Relaxed structures: Pd5PbP

In Pd5PbP, every P atom was replaced by As or Sb. Each began in the structure of Pd5PbP, and the atoms and the lattice relaxed within its symmetry.

Pd5PbP (P4/mmm), relaxed in LDA (VASP):
{"group": "P4/mmm", "cell": {"a": 3.92, "c": 7.026}, "sites": [["P", "1b", 0, 0, 0.5], ["Pb", "1c", 0.5, 0.5, 0], ["Pd", "1a", 0, 0, 0], ["Pd", "4i", 0, 0.5, 0.304]]}

Pd5PbP (P4/mmm), relaxed in MS2 (GPAW):
{"group": "P4/mmm", "cell": {"a": 3.955, "c": 7.074}, "sites": [["P", "1b", 0, 0, 0.5], ["Pb", "1c", 0.5, 0.5, 0], ["Pd", "1a", 0, 0, 0], ["Pd", "4i", 0, 0.5, 0.3028]]}

Pd5PbAs (P4/mmm), relaxed in PBEsol (GPAW):
{"group": "P4/mmm", "cell": {"a": 4.013, "c": 7.136}, "sites": [["As", "1b", 0, 0, 0.5], ["Pb", "1c", 0.5, 0.5, 0], ["Pd", "1a", 0, 0, 0], ["Pd", "4i", 0, 0.5, 0.2933]]}

Pd5PbSb (P4/mmm), relaxed in PBEsol (GPAW):
{"group": "P4/mmm", "cell": {"a": 4.046, "c": 7.45}, "sites": [["Pb", "1c", 0.5, 0.5, 0], ["Pd", "1a", 0, 0, 0], ["Pd", "4i", 0, 0.5, 0.2738], ["Sb", "1b", 0, 0, 0.5]]}

Pd5PbSb (P4/mmm), relaxed in LDA (VASP):
{"group": "P4/mmm", "cell": {"a": 4.005, "c": 7.433}, "sites": [["Pb", "1c", 0.5, 0.5, 0], ["Pd", "1a", 0, 0, 0], ["Pd", "4i", 0, 0.5, 0.2727], ["Sb", "1b", 0, 0, 0.5]]}

Pd5PbSb (P4/mmm), relaxed in MS2 (GPAW):
{"group": "P4/mmm", "cell": {"a": 4.053, "c": 7.425}, "sites": [["Pb", "1c", 0.5, 0.5, 0], ["Pd", "1a", 0, 0, 0], ["Pd", "4i", 0, 0.5, 0.2737], ["Sb", "1b", 0, 0, 0.5]]}

Pd5PbAs (P4/mmm), held on the lattice of Pd5PbP, relaxed in r2SCAN (VASP):
{"group": "P4/mmm", "cell": {"a": 3.977, "c": 7.163}, "sites": [["As", "1b", 0, 0, 0.5], ["Pb", "1c", 0.5, 0.5, 0], ["Pd", "1a", 0, 0, 0], ["Pd", "4i", 0, 0.5, 0.2942]]}

Pd5PbAs (P4/mmm), held on the lattice of Pd5PbP, relaxed in PBEsol (GPAW):
{"group": "P4/mmm", "cell": {"a": 3.95, "c": 7.082}, "sites": [["As", "1b", 0, 0, 0.5], ["Pb", "1c", 0.5, 0.5, 0], ["Pd", "1a", 0, 0, 0], ["Pd", "4i", 0, 0.5, 0.2927]]}
